Relaxed structures: CdZn2O3

Biaxial strain was applied to CdZn2O3 in the (10-10) plane. Positive strain is tensile. Indices refer to the conventional cell of the ordered crystal (P3m1). The atoms and the rest of the lattice relaxed, so that the only stress is the imposed one.

CdZn2O3 (P3m1), relaxed in r2SCAN (VASP):
{"group": "P3m1", "cell": {"a": 3.316, "c": 16.713}, "sites": [["Cd", "1a", 0, 0, 0.5677], ["Cd", "1b", "1/3", "2/3", 0.758], ["O", "1a", 0, 0, 0.4358], ["O", "1a", 0, 0, 0.9712], ["O", "1b", "1/3", "2/3", 0.1262], ["O", "1b", "1/3", "2/3", 0.6279], ["O", "1c", "2/3", "1/3", 0.2811], ["O", "1c", "2/3", "1/3", 0.8177], ["Zn", "1a", 0, 0, 0.0885], ["Zn", "1b", "1/3", "2/3", 0.2436], ["Zn", "1c", "2/3", "1/3", 0.3986], ["Zn", "1c", "2/3", "1/3", 0.9337]]}

CdZn2O3 (P3m1), relaxed in PBEsol (Quantum ESPRESSO):
{"group": "P3m1", "cell": {"a": 3.302, "c": 16.654}, "sites": [["Cd", "1a", 0, 0, 0.5676], ["Cd", "1b", "1/3", "2/3", 0.7575], ["O", "1a", 0, 0, 0.436], ["O", "1a", 0, 0, 0.9711], ["O", "1b", "1/3", "2/3", 0.1261], ["O", "1b", "1/3", "2/3", 0.6279], ["O", "1c", "2/3", "1/3", 0.2811], ["O", "1c", "2/3", "1/3", 0.8175], ["Zn", "1a", 0, 0, 0.0887], ["Zn", "1b", "1/3", "2/3", 0.2438], ["Zn", "1c", "2/3", "1/3", 0.3989], ["Zn", "1c", "2/3", "1/3", 0.9337]]}

CdZn2O3 (P3m1), relaxed in BEEF-vdW (VASP):
{"group": "P3m1", "cell": {"a": 3.386, "c": 16.98}, "sites": [["Cd", "1a", 0, 0, 0.5688], ["Cd", "1b", "1/3", "2/3", 0.7581], ["O", "1a", 0, 0, 0.4364], ["O", "1a", 0, 0, 0.9707], ["O", "1b", "1/3", "2/3", 0.126], ["O", "1b", "1/3", "2/3", 0.6277], ["O", "1c", "2/3", "1/3", 0.2812], ["O", "1c", "2/3", "1/3", 0.8166], ["Zn", "1a", 0, 0, 0.0885], ["Zn", "1b", "1/3", "2/3", 0.2438], ["Zn", "1c", "2/3", "1/3", 0.3991], ["Zn", "1c", "2/3", "1/3", 0.9331]]}

CdZn2O3 (P3m1), +0.75% biaxial strain in the (10-10) plane, relaxed in r2SCAN (VASP):
{"group": "Cm", "cell": {"a": 5.687, "b": 3.341, "c": 16.839, "beta": 90.66}, "sites": [["Cd", "2a", 0.0046, 0, 0.7577], ["Cd", "2a", 0.3388, 0, 0.5677], ["O", "2a", 0.004, 0, 0.6282], ["O", "2a", 0.1636, 0.5, 0.2816], ["O", "2a", 0.1698, 0.5, 0.8178], ["O", "2a", 0.3304, 0, 0.4364], ["O", "2a", 0.3319, 0, 0.9714], ["O", "2a", 0.4971, 0.5, 0.1265], ["Zn", "2a", 0.1646, 0.5, 0.3985], ["Zn", "2a", 0.1661, 0.5, 0.9331], ["Zn", "2a", 0.3313, 0, 0.088], ["Zn", "2a", 0.4979, 0.5, 0.2433]]}

CdZn2O3 (P3m1), +0.75% biaxial strain in the (10-10) plane, relaxed in PBEsol (Quantum ESPRESSO):
{"group": "Cm", "cell": {"a": 5.665, "b": 3.327, "c": 16.779, "beta": 90.62}, "sites": [["Cd", "2a", 0.0016, 0, 0.7572], ["Cd", "2a", 0.3339, 0, 0.5675], ["O", "2a", 0.1658, 0.5, 0.2815], ["O", "2a", 0.1669, 0.5, 0.8176], ["O", "2a", 0.3321, 0, 0.4365], ["O", "2a", 0.3329, 0, 0.9713], ["O", "2a", 0.4993, 0.5, 0.6282], ["O", "2a", 0.4993, 0.5, 0.1264], ["Zn", "2a", 0.0003, 0, 0.2435], ["Zn", "2a", 0.1666, 0.5, 0.3987], ["Zn", "2a", 0.1673, 0.5, 0.9332], ["Zn", "2a", 0.3339, 0, 0.0883]]}

CdZn2O3 (P3m1), +0.75% biaxial strain in the (10-10) plane, relaxed in BEEF-vdW (VASP):
{"group": "Cm", "cell": {"a": 5.815, "b": 3.412, "c": 17.108, "beta": 90.54}, "sites": [["Cd", "2a", 0.0014, 0, 0.7578], ["Cd", "2a", 0.3335, 0, 0.5687], ["O", "2a", 0.1655, 0.5, 0.2816], ["O", "2a", 0.1667, 0.5, 0.8167], ["O", "2a", 0.3325, 0, 0.4369], ["O", "2a", 0.3338, 0, 0.9708], ["O", "2a", 0.4988, 0.5, 0.6279], ["O", "2a", 0.4994, 0.5, 0.1263], ["Zn", "2a", 0.1668, 0.5, 0.3989], ["Zn", "2a", 0.1683, 0.5, 0.9326], ["Zn", "2a", 0.3336, 0, 0.0881], ["Zn", "2a", 0.4997, 0.5, 0.2436]]}

CdZn2O3 (P3m1), +1.5% biaxial strain in the (10-10) plane, relaxed in r2SCAN (VASP):
{"group": "Cm", "cell": {"a": 5.635, "b": 3.366, "c": 16.965, "beta": 91.38}, "sites": [["Cd", "2a", 0.1592, 0.5, 0.4324], ["Cd", "2a", 0.4951, 0.5, 0.2426], ["O", "2a", 0.0041, 0, 0.8732], ["O", "2a", 0.1691, 0.5, 0.5631], ["O", "2a", 0.1697, 0.5, 0.0285], ["O", "2a", 0.3311, 0, 0.1821], ["O", "2a", 0.3369, 0, 0.7181], ["O", "2a", 0.495, 0.5, 0.3715], ["Zn", "2a", 0.0019, 0, 0.757], ["Zn", "2a", 0.1691, 0.5, 0.9123], ["Zn", "2a", 0.3341, 0, 0.6017], ["Zn", "2a", 0.3348, 0, 0.0674]]}

CdZn2O3 (P3m1), +1.5% biaxial strain in the (10-10) plane, relaxed in PBEsol (Quantum ESPRESSO):
{"group": "Cm", "cell": {"a": 5.61, "b": 3.351, "c": 16.905, "beta": 91.31}, "sites": [["Cd", "2a", 0.0028, 0, 0.7569], ["Cd", "2a", 0.3346, 0, 0.5674], ["O", "2a", 0.1651, 0.5, 0.2819], ["O", "2a", 0.1668, 0.5, 0.8177], ["O", "2a", 0.3314, 0, 0.437], ["O", "2a", 0.3323, 0, 0.9715], ["O", "2a", 0.4987, 0.5, 0.1267], ["O", "2a", 0.4988, 0.5, 0.6284], ["Zn", "2a", 0.0007, 0, 0.2432], ["Zn", "2a", 0.1669, 0.5, 0.3985], ["Zn", "2a", 0.1678, 0.5, 0.9327], ["Zn", "2a", 0.3343, 0, 0.088]]}

CdZn2O3 (P3m1), +1.5% biaxial strain in the (10-10) plane, relaxed in BEEF-vdW (VASP):
{"group": "Cm", "cell": {"a": 5.768, "b": 3.437, "c": 17.236, "beta": 91.13}, "sites": [["Cd", "2a", 0.1648, 0.5, 0.4313], ["Cd", "2a", 0.4988, 0.5, 0.2424], ["O", "2a", 0.0006, 0, 0.3719], ["O", "2a", 0.0015, 0, 0.8735], ["O", "2a", 0.1668, 0.5, 0.5627], ["O", "2a", 0.1678, 0.5, 0.029], ["O", "2a", 0.3345, 0, 0.7181], ["O", "2a", 0.3348, 0, 0.1832], ["Zn", "2a", 0.1666, 0.5, 0.9122], ["Zn", "2a", 0.3317, 0, 0.6012], ["Zn", "2a", 0.3327, 0, 0.0678], ["Zn", "2a", 0.4996, 0.5, 0.7567]]}

CdZn2O3 (P3m1), +2.25% biaxial strain in the (10-10) plane, relaxed in r2SCAN (VASP):
{"group": "Cm", "cell": {"a": 5.585, "b": 3.391, "c": 17.091, "beta": 92.03}, "sites": [["Cd", "2a", 0.0053, 0, 0.7571], ["Cd", "2a", 0.3413, 0, 0.5676], ["O", "2a", 0.0044, 0, 0.6287], ["O", "2a", 0.1625, 0.5, 0.2822], ["O", "2a", 0.1681, 0.5, 0.818], ["O", "2a", 0.3301, 0, 0.4372], ["O", "2a", 0.3302, 0, 0.9717], ["O", "2a", 0.4959, 0.5, 0.127], ["Zn", "2a", 0.1658, 0.5, 0.3981], ["Zn", "2a", 0.1661, 0.5, 0.9322], ["Zn", "2a", 0.3319, 0, 0.0874], ["Zn", "2a", 0.4984, 0.5, 0.2428]]}

CdZn2O3 (P3m1), +2.25% biaxial strain in the (10-10) plane, relaxed in PBEsol (Quantum ESPRESSO):
{"group": "Cm", "cell": {"a": 5.556, "b": 3.376, "c": 17.031, "beta": 92.04}, "sites": [["Cd", "2a", 0.0035, 0, 0.7566], ["Cd", "2a", 0.3356, 0, 0.5674], ["O", "2a", 0.1646, 0.5, 0.2822], ["O", "2a", 0.1663, 0.5, 0.8178], ["O", "2a", 0.331, 0, 0.4374], ["O", "2a", 0.3314, 0, 0.9717], ["O", "2a", 0.498, 0.5, 0.127], ["O", "2a", 0.4987, 0.5, 0.6287], ["Zn", "2a", 0.0011, 0, 0.243], ["Zn", "2a", 0.1674, 0.5, 0.3983], ["Zn", "2a", 0.1678, 0.5, 0.9323], ["Zn", "2a", 0.3346, 0, 0.0876]]}

CdZn2O3 (P3m1), +2.25% biaxial strain in the (10-10) plane, relaxed in BEEF-vdW (VASP):
{"group": "Cm", "cell": {"a": 5.721, "b": 3.462, "c": 17.364, "beta": 91.67}, "sites": [["Cd", "2a", 0.0022, 0, 0.7574], ["Cd", "2a", 0.3364, 0, 0.5687], ["O", "2a", 0.1648, 0.5, 0.8169], ["O", "2a", 0.1649, 0.5, 0.2822], ["O", "2a", 0.3319, 0, 0.9711], ["O", "2a", 0.3326, 0, 0.4377], ["O", "2a", 0.4979, 0.5, 0.1266], ["O", "2a", 0.4992, 0.5, 0.6284], ["Zn", "2a", 0.0005, 0, 0.243], ["Zn", "2a", 0.1677, 0.5, 0.9318], ["Zn", "2a", 0.1683, 0.5, 0.3987], ["Zn", "2a", 0.3336, 0, 0.0875]]}

CdZn2O3 (P3m1), +2.25% biaxial strain in the (10-10) plane, other dimensions held, relaxed in r2SCAN (VASP):
{"group": "Cm", "cell": {"a": 5.743, "b": 3.391, "c": 17.089, "beta": 90.0}, "sites": [["Cd", "2a", 0.0089, 0, 0.758], ["Cd", "2a", 0.3361, 0, 0.5685], ["O", "2a", 0.163, 0.5, 0.2818], ["O", "2a", 0.1709, 0.5, 0.8173], ["O", "2a", 0.3273, 0, 0.437], ["O", "2a", 0.3332, 0, 0.9712], ["O", "2a", 0.498, 0.5, 0.1266], ["O", "2a", 0.4984, 0.5, 0.6282], ["Zn", "2a", 0.163, 0.5, 0.3984], ["Zn", "2a", 0.1687, 0.5, 0.9323], ["Zn", "2a", 0.3337, 0, 0.0876], ["Zn", "2a", 0.4987, 0.5, 0.2431]]}

CdZn2O3 (P3m1), +2.25% biaxial strain in the (10-10) plane, other dimensions held, relaxed in PBEsol (Quantum ESPRESSO):
{"group": "Cm", "cell": {"a": 5.719, "b": 3.376, "c": 17.029, "beta": 90.0}, "sites": [["Cd", "2a", 0.0071, 0, 0.7574], ["Cd", "2a", 0.3348, 0, 0.5684], ["O", "2a", 0.1633, 0.5, 0.2819], ["O", "2a", 0.1693, 0.5, 0.817], ["O", "2a", 0.3277, 0, 0.4373], ["O", "2a", 0.3342, 0, 0.9711], ["O", "2a", 0.4972, 0.5, 0.6282], ["O", "2a", 0.4987, 0.5, 0.1265], ["Zn", "2a", 0.1637, 0.5, 0.3988], ["Zn", "2a", 0.1701, 0.5, 0.9323], ["Zn", "2a", 0.3346, 0, 0.0878], ["Zn", "2a", 0.4993, 0.5, 0.2433]]}

CdZn2O3 (P3m1), +2.25% biaxial strain in the (10-10) plane, other dimensions held, relaxed in BEEF-vdW (VASP):
{"group": "Cm", "cell": {"a": 5.865, "b": 3.462, "c": 17.363, "beta": 90.0}, "sites": [["Cd", "2a", 0.0065, 0, 0.7581], ["Cd", "2a", 0.3339, 0, 0.5696], ["O", "2a", 0.1637, 0.5, 0.2819], ["O", "2a", 0.169, 0.5, 0.8163], ["O", "2a", 0.3287, 0, 0.4376], ["O", "2a", 0.3348, 0, 0.9706], ["O", "2a", 0.4966, 0.5, 0.628], ["O", "2a", 0.4992, 0.5, 0.1262], ["Zn", "2a", 0.164, 0.5, 0.3991], ["Zn", "2a", 0.1703, 0.5, 0.9319], ["Zn", "2a", 0.3344, 0, 0.0876], ["Zn", "2a", 0.4989, 0.5, 0.2432]]}
